Relaxed structures: In2Al5As4P3

Hydrostatic pressure was applied to In2Al5As4P3. The atoms and the lattice relaxed at each pressure.

In2Al5As4P3 (R3m), relaxed in HSE06 (VASP):
{"group": "R3m", "cell": {"a": 4.033, "c": 69.374}, "sites": [["Al", "3a", 0, 0, 0.0016], ["Al", "3a", 0, 0, 0.1404], ["Al", "3a", 0, 0, 0.2878], ["Al", "3a", 0, 0, 0.4266], ["Al", "3a", 0, 0, 0.7128], ["As", "3a", 0, 0, 0.1755], ["As", "3a", 0, 0, 0.3232], ["As", "3a", 0, 0, 0.4621], ["As", "3a", 0, 0, 0.7483], ["In", "3a", 0, 0, 0.5739], ["In", "3a", 0, 0, 0.8573], ["P", "3a", 0, 0, 0.0358], ["P", "3a", 0, 0, 0.6109], ["P", "3a", 0, 0, 0.8938]]}

In2Al5As4P3 (R3m), at 0.5 GPa, relaxed in HSE06 (VASP):
{"group": "R3m", "cell": {"a": 4.024, "c": 69.226}, "sites": [["Al", "3a", 0, 0, 0.2872], ["Al", "3a", 0, 0, 0.5734], ["Al", "3a", 0, 0, 0.7122], ["Al", "3a", 0, 0, 0.8597], ["Al", "3a", 0, 0, 0.9984], ["As", "3a", 0, 0, 0.2517], ["As", "3a", 0, 0, 0.5379], ["As", "3a", 0, 0, 0.6768], ["As", "3a", 0, 0, 0.8245], ["In", "3a", 0, 0, 0.1427], ["In", "3a", 0, 0, 0.426], ["P", "3a", 0, 0, 0.1062], ["P", "3a", 0, 0, 0.3891], ["P", "3a", 0, 0, 0.9642]]}

In2Al5As4P3 (R3m), at 0.5 GPa, relaxed in PBEsol (VASP):
{"group": "R3m", "cell": {"a": 4.022, "c": 69.187}, "sites": [["Al", "3a", 0, 0, 0.2873], ["Al", "3a", 0, 0, 0.5734], ["Al", "3a", 0, 0, 0.7124], ["Al", "3a", 0, 0, 0.8596], ["Al", "3a", 0, 0, 0.9984], ["As", "3a", 0, 0, 0.2518], ["As", "3a", 0, 0, 0.5379], ["As", "3a", 0, 0, 0.6769], ["As", "3a", 0, 0, 0.8244], ["In", "3a", 0, 0, 0.1425], ["In", "3a", 0, 0, 0.426], ["P", "3a", 0, 0, 0.1061], ["P", "3a", 0, 0, 0.3892], ["P", "3a", 0, 0, 0.9642]]}

In2Al5As4P3 (R3m), at 0.5 GPa, relaxed in r2SCAN (VASP):
{"group": "R3m", "cell": {"a": 4.025, "c": 69.291}, "sites": [["Al", "3a", 0, 0, 0.2872], ["Al", "3a", 0, 0, 0.5734], ["Al", "3a", 0, 0, 0.7122], ["Al", "3a", 0, 0, 0.8597], ["Al", "3a", 0, 0, 0.9984], ["As", "3a", 0, 0, 0.2518], ["As", "3a", 0, 0, 0.538], ["As", "3a", 0, 0, 0.6768], ["As", "3a", 0, 0, 0.8246], ["In", "3a", 0, 0, 0.1427], ["In", "3a", 0, 0, 0.426], ["P", "3a", 0, 0, 0.1062], ["P", "3a", 0, 0, 0.389], ["P", "3a", 0, 0, 0.9642]]}

In2Al5As4P3 (R3m), at 1 GPa, relaxed in HSE06 (VASP):
{"group": "R3m", "cell": {"a": 4.016, "c": 69.085}, "sites": [["Al", "3a", 0, 0, 0.0016], ["Al", "3a", 0, 0, 0.1403], ["Al", "3a", 0, 0, 0.2878], ["Al", "3a", 0, 0, 0.4266], ["Al", "3a", 0, 0, 0.7128], ["As", "3a", 0, 0, 0.1755], ["As", "3a", 0, 0, 0.3232], ["As", "3a", 0, 0, 0.462], ["As", "3a", 0, 0, 0.7482], ["In", "3a", 0, 0, 0.574], ["In", "3a", 0, 0, 0.8573], ["P", "3a", 0, 0, 0.0358], ["P", "3a", 0, 0, 0.6109], ["P", "3a", 0, 0, 0.8938]]}

In2Al5As4P3 (R3m), at 1 GPa, relaxed in PBEsol (VASP):
{"group": "R3m", "cell": {"a": 4.013, "c": 69.039}, "sites": [["Al", "3a", 0, 0, 0.0016], ["Al", "3a", 0, 0, 0.1404], ["Al", "3a", 0, 0, 0.2876], ["Al", "3a", 0, 0, 0.4266], ["Al", "3a", 0, 0, 0.7127], ["As", "3a", 0, 0, 0.1756], ["As", "3a", 0, 0, 0.3231], ["As", "3a", 0, 0, 0.4621], ["As", "3a", 0, 0, 0.7482], ["In", "3a", 0, 0, 0.574], ["In", "3a", 0, 0, 0.8575], ["P", "3a", 0, 0, 0.0358], ["P", "3a", 0, 0, 0.6109], ["P", "3a", 0, 0, 0.8939]]}

In2Al5As4P3 (R3m), at 1 GPa, relaxed in r2SCAN (VASP):
{"group": "R3m", "cell": {"a": 4.016, "c": 69.149}, "sites": [["Al", "3a", 0, 0, 0.0016], ["Al", "3a", 0, 0, 0.1403], ["Al", "3a", 0, 0, 0.2878], ["Al", "3a", 0, 0, 0.4266], ["Al", "3a", 0, 0, 0.7128], ["As", "3a", 0, 0, 0.1754], ["As", "3a", 0, 0, 0.3232], ["As", "3a", 0, 0, 0.462], ["As", "3a", 0, 0, 0.7482], ["In", "3a", 0, 0, 0.574], ["In", "3a", 0, 0, 0.8573], ["P", "3a", 0, 0, 0.0358], ["P", "3a", 0, 0, 0.611], ["P", "3a", 0, 0, 0.8938]]}

In2Al5As4P3 (R3m), at 2 GPa, relaxed in HSE06 (VASP):
{"group": "R3m", "cell": {"a": 3.999, "c": 68.812}, "sites": [["Al", "3a", 0, 0, 0.2872], ["Al", "3a", 0, 0, 0.5734], ["Al", "3a", 0, 0, 0.7122], ["Al", "3a", 0, 0, 0.8597], ["Al", "3a", 0, 0, 0.9984], ["As", "3a", 0, 0, 0.2518], ["As", "3a", 0, 0, 0.538], ["As", "3a", 0, 0, 0.6768], ["As", "3a", 0, 0, 0.8246], ["In", "3a", 0, 0, 0.1427], ["In", "3a", 0, 0, 0.426], ["P", "3a", 0, 0, 0.1061], ["P", "3a", 0, 0, 0.3891], ["P", "3a", 0, 0, 0.9642]]}

In2Al5As4P3 (R3m), at 2 GPa, relaxed in PBEsol (VASP):
{"group": "R3m", "cell": {"a": 3.996, "c": 68.755}, "sites": [["Al", "3a", 0, 0, 0.0016], ["Al", "3a", 0, 0, 0.1404], ["Al", "3a", 0, 0, 0.2876], ["Al", "3a", 0, 0, 0.4266], ["Al", "3a", 0, 0, 0.7127], ["As", "3a", 0, 0, 0.1756], ["As", "3a", 0, 0, 0.3231], ["As", "3a", 0, 0, 0.4621], ["As", "3a", 0, 0, 0.7482], ["In", "3a", 0, 0, 0.5741], ["In", "3a", 0, 0, 0.8576], ["P", "3a", 0, 0, 0.0358], ["P", "3a", 0, 0, 0.6109], ["P", "3a", 0, 0, 0.8939]]}

In2Al5As4P3 (R3m), at 2 GPa, relaxed in r2SCAN (VASP):
{"group": "R3m", "cell": {"a": 3.999, "c": 68.878}, "sites": [["Al", "3a", 0, 0, 0.2872], ["Al", "3a", 0, 0, 0.5734], ["Al", "3a", 0, 0, 0.7122], ["Al", "3a", 0, 0, 0.8598], ["Al", "3a", 0, 0, 0.9983], ["As", "3a", 0, 0, 0.2518], ["As", "3a", 0, 0, 0.538], ["As", "3a", 0, 0, 0.6768], ["As", "3a", 0, 0, 0.8247], ["In", "3a", 0, 0, 0.1427], ["In", "3a", 0, 0, 0.4259], ["P", "3a", 0, 0, 0.1062], ["P", "3a", 0, 0, 0.389], ["P", "3a", 0, 0, 0.9642]]}
